Relaxed structures: LaY

One point defect at a time was put into LaY: La vacancy (site 1 of 3); La vacancy (site 2 of 3); C interstitial. The perfect cell has 24 atoms. Its lattice was held, and the atoms relaxed.

LaY (R3m), relaxed in r2SCAN:
{"group": "R3m", "cell": {"a": 3.701, "c": 53.329}, "sites": [["La", "3a", 0, 0, 0.3902], ["La", "3a", 0, 0, 0.501], ["La", "3a", 0, 0, 0.9986], ["Y", "3a", 0, 0, 0.1126], ["Y", "3a", 0, 0, 0.6098], ["Y", "3a", 0, 0, 0.8898]]}

LaY (R3m), relaxed in r2SCAN+D3(BJ):
{"group": "R3m", "cell": {"a": 3.669, "c": 52.787}, "sites": [["La", "3a", 0, 0, 0.0012], ["La", "3a", 0, 0, 0.499], ["La", "3a", 0, 0, 0.61], ["Y", "3a", 0, 0, 0.1102], ["Y", "3a", 0, 0, 0.3901], ["Y", "3a", 0, 0, 0.8874]]}

A neutral La vacancy (site 1 of 3) in LaY (R3m), 24-atom cell, relaxed in r2SCAN:
{"group": "R3m", "cell": {"a": 7.402, "c": 53.329}, "sites": [["La", "3a", 0, 0, 0.4995], ["La", "3a", 0, 0, 0.6111], ["La", "9b", 0.0017, 0.5009, 0.6106], ["La", "9b", 0.0033, 0.5016, 0.0007], ["La", "9b", 0.1671, 0.3342, 0.8322], ["Y", "3a", 0, 0, 0.1094], ["Y", "3a", 0, 0, 0.3894], ["Y", "3a", 0, 0, 0.8886], ["Y", "9b", 0.0014, 0.5007, 0.3895], ["Y", "9b", 0.002, 0.501, 0.8881], ["Y", "9b", 0.1677, 0.3354, 0.4429]]}

A neutral La vacancy (site 1 of 3) in LaY (R3m), 24-atom cell, relaxed in PBE:
{"group": "R3m", "cell": {"a": 7.371, "c": 53.173}, "sites": [["La", "3a", 0, 0, 0.4992], ["La", "3a", 0, 0, 0.6107], ["La", "9b", 0.0011, 0.5005, 0.6106], ["La", "9b", 0.0019, 0.5009, 0.001], ["La", "9b", 0.1669, 0.3337, 0.8322], ["Y", "3a", 0, 0, 0.1094], ["Y", "3a", 0, 0, 0.3896], ["Y", "3a", 0, 0, 0.8883], ["Y", "9b", 0.0014, 0.5007, 0.3896], ["Y", "9b", 0.0021, 0.5011, 0.8879], ["Y", "9b", 0.1677, 0.3354, 0.4429]]}

A neutral La vacancy (site 2 of 3) in LaY (R3m), 24-atom cell, relaxed in r2SCAN:
{"group": "R3m", "cell": {"a": 7.402, "c": 53.329}, "sites": [["La", "3a", 0, 0, 0.109], ["La", "3a", 0, 0, 0.5004], ["La", "9b", 0.0018, 0.5009, 0.502], ["La", "9b", 0.002, 0.501, 0.999], ["La", "9b", 0.1682, 0.3364, 0.4424], ["Y", "3a", 0, 0, 0.3866], ["Y", "3a", 0, 0, 0.6109], ["Y", "3a", 0, 0, 0.8908], ["Y", "9b", 0.0008, 0.5004, 0.8906], ["Y", "9b", 0.0017, 0.5008, 0.3873], ["Y", "9b", 0.1675, 0.3349, 0.9436]]}

A neutral La vacancy (site 2 of 3) in LaY (R3m), 24-atom cell, relaxed in PBE:
{"group": "R3m", "cell": {"a": 7.371, "c": 53.173}, "sites": [["La", "3a", 0, 0, 0.1088], ["La", "3a", 0, 0, 0.5012], ["La", "9b", 0.0006, 0.5003, 0.5018], ["La", "9b", 0.0014, 0.5007, 0.9989], ["La", "9b", 0.1677, 0.3355, 0.4426], ["Y", "3a", 0, 0, 0.3867], ["Y", "3a", 0, 0, 0.6107], ["Y", "3a", 0, 0, 0.8908], ["Y", "9b", 0.0013, 0.5006, 0.8907], ["Y", "9b", 0.0018, 0.5009, 0.3871], ["Y", "9b", 0.1674, 0.3349, 0.9437]]}

A neutral C interstitial in LaY (R3m), 24-atom cell, relaxed in r2SCAN:
{"group": "R3m", "cell": {"a": 7.402, "c": 53.329}, "sites": [["C", "3a", 0, 0, 0.2557], ["La", "3a", 0, 0, 0.0053], ["La", "3a", 0, 0, 0.1144], ["La", "3a", 0, 0, 0.5069], ["La", "9b", 0.0015, 0.5008, 0.5052], ["La", "9b", 0.1675, 0.335, 0.4493], ["La", "9b", 0.1677, 0.3353, 0.3392], ["Y", "3a", 0, 0, 0.3939], ["Y", "3a", 0, 0, 0.6179], ["Y", "3a", 0, 0, 0.8933], ["Y", "9b", 0.001, 0.5005, 0.393], ["Y", "9b", 0.0169, 0.5084, 0.8967], ["Y", "9b", 0.1748, 0.3496, 0.948]]}

A neutral C interstitial in LaY (R3m), 24-atom cell, relaxed in PBE:
{"group": "R3m", "cell": {"a": 7.371, "c": 53.173}, "sites": [["C", "3a", 0, 0, 0.2556], ["La", "3a", 0, 0, 0.0052], ["La", "3a", 0, 0, 0.1149], ["La", "3a", 0, 0, 0.5064], ["La", "9b", 0.0004, 0.5002, 0.5058], ["La", "9b", 0.1669, 0.3339, 0.3389], ["La", "9b", 0.1674, 0.3349, 0.4491], ["Y", "3a", 0, 0, 0.3936], ["Y", "3a", 0, 0, 0.6174], ["Y", "3a", 0, 0, 0.894], ["Y", "9b", 0.0007, 0.5004, 0.3929], ["Y", "9b", 0.0163, 0.5082, 0.8966], ["Y", "9b", 0.1744, 0.3489, 0.9482]]}

A neutral C interstitial in LaY (R3m), 24-atom cell, relaxed in r2SCAN+D3(BJ):
{"group": "R3m", "cell": {"a": 7.338, "c": 52.787}, "sites": [["C", "3a", 0, 0, 0.7444], ["La", "3a", 0, 0, 0.4932], ["La", "3a", 0, 0, 0.8856], ["La", "3a", 0, 0, 0.9949], ["La", "9b", 0.0016, 0.5008, 0.9941], ["La", "9b", 0.0021, 0.5011, 0.8838], ["La", "9b", 0.1673, 0.3346, 0.8282], ["Y", "3a", 0, 0, 0.1068], ["Y", "3a", 0, 0, 0.382], ["Y", "3a", 0, 0, 0.606], ["Y", "9b", 0.0144, 0.5072, 0.3851], ["Y", "9b", 0.1672, 0.3344, 0.9404], ["Y", "9b", 0.1744, 0.3487, 0.4368]]}
